Relaxed structures: K2TiF6

Films of K2TiF6 with (10-10) faces were cut to different thicknesses. Each has the bulk's composition, and bare surfaces. The in-plane lattice was held at the bulk's, and all atoms relaxed.

The (10-10) surface of K2TiF6 (P-3m1), 5.0 Å film, relaxed in PBE (GPAW):
9
Lattice="5.8154 0 0 0 4.7709 0 0 0 16.3658" pbc="T T F"
F 2.908 3.704 6.634
K 0 3.304 6.707
F 1.507 1.04 7.403
F 4.309 1.04 7.403
Ti 2.908 0 8.183
F 1.507 3.731 8.963
F 4.309 3.731 8.963
F 2.908 1.067 9.732
K 0 1.467 9.658

The (10-10) surface of K2TiF6 (P-3m1), 10.1 Å film, relaxed in PBE (GPAW):
18
Lattice="5.8154 0 0 0 4.7709 0 0 0 21.4144" pbc="T T F"
F 2.908 3.885 6.578
K 0 3.379 6.789
F 1.492 1.208 7.368
F 4.324 1.208 7.368
Ti 2.908 0.202 8.096
F 1.565 3.898 8.946
F 4.25 3.898 8.946
F 2.908 1.251 9.695
K 0 1.346 10.003
K 2.908 3.425 11.412
F 0 3.52 11.719
F 1.342 0.873 12.468
F 4.473 0.873 12.468
Ti 0 4.569 13.318
F 1.416 3.562 14.046
F 4.399 3.562 14.046
K 2.908 1.392 14.625
F 0 0.886 14.837

The (10-10) surface of K2TiF6 (P-3m1), 15.1 Å film, relaxed in PBE (GPAW):
27
Lattice="5.8154 0 0 0 4.7709 0 0 0 26.4631" pbc="T T F"
F 2.908 3.731 6.596
K 0 3.255 6.783
F 1.488 1.05 7.391
F 4.327 1.05 7.391
Ti 2.908 0.041 8.124
F 1.566 3.735 8.966
F 4.249 3.735 8.966
F 2.908 1.102 9.705
K 0 1.384 9.923
K 2.908 3.318 11.503
F 0 3.71 11.66
F 1.358 1.057 12.442
F 4.457 1.057 12.442
Ti 0 0 13.232
F 1.358 3.714 14.021
F 4.457 3.714 14.021
F 0 1.061 14.803
K 2.908 1.453 14.96
K 0 3.387 16.54
F 2.908 3.669 16.758
F 1.566 1.036 17.497
F 4.249 1.036 17.497
Ti 2.908 4.729 18.339
F 1.488 3.721 19.072
F 4.327 3.721 19.072
K 0 1.516 19.68
F 2.908 1.04 19.867

The (10-10) surface of K2TiF6 (P-3m1), 20.2 Å film, relaxed in PBE (GPAW):
36
Lattice="5.8154 0 0 0 4.7709 0 0 0 31.5117" pbc="T T F"
F 2.908 3.726 6.551
K 0 3.246 6.74
F 1.49 1.047 7.344
F 4.326 1.047 7.344
Ti 2.908 0.038 8.078
F 1.565 3.733 8.921
F 4.25 3.733 8.921
F 2.908 1.097 9.662
K 0 1.362 9.896
K 2.908 3.323 11.465
F 0 3.701 11.641
F 1.359 1.043 12.428
F 4.457 1.043 12.428
Ti 0 4.753 13.223
F 1.36 3.699 14.006
F 4.455 3.699 14.006
F 0 1.048 14.788
K 2.908 1.458 14.891
K 0 3.312 16.62
F 2.908 3.722 16.723
F 1.548 1.072 17.506
F 4.268 1.072 17.506
Ti 2.908 0.017 18.289
F 1.549 3.728 19.084
F 4.266 3.728 19.084
F 2.908 1.07 19.871
K 0 1.448 20.047
K 2.908 3.409 21.616
F 0 3.674 21.849
F 1.343 1.038 22.591
F 4.473 1.038 22.591
Ti 0 4.733 23.434
F 1.418 3.724 24.167
F 4.397 3.724 24.167
K 2.908 1.525 24.772
F 0 1.044 24.96
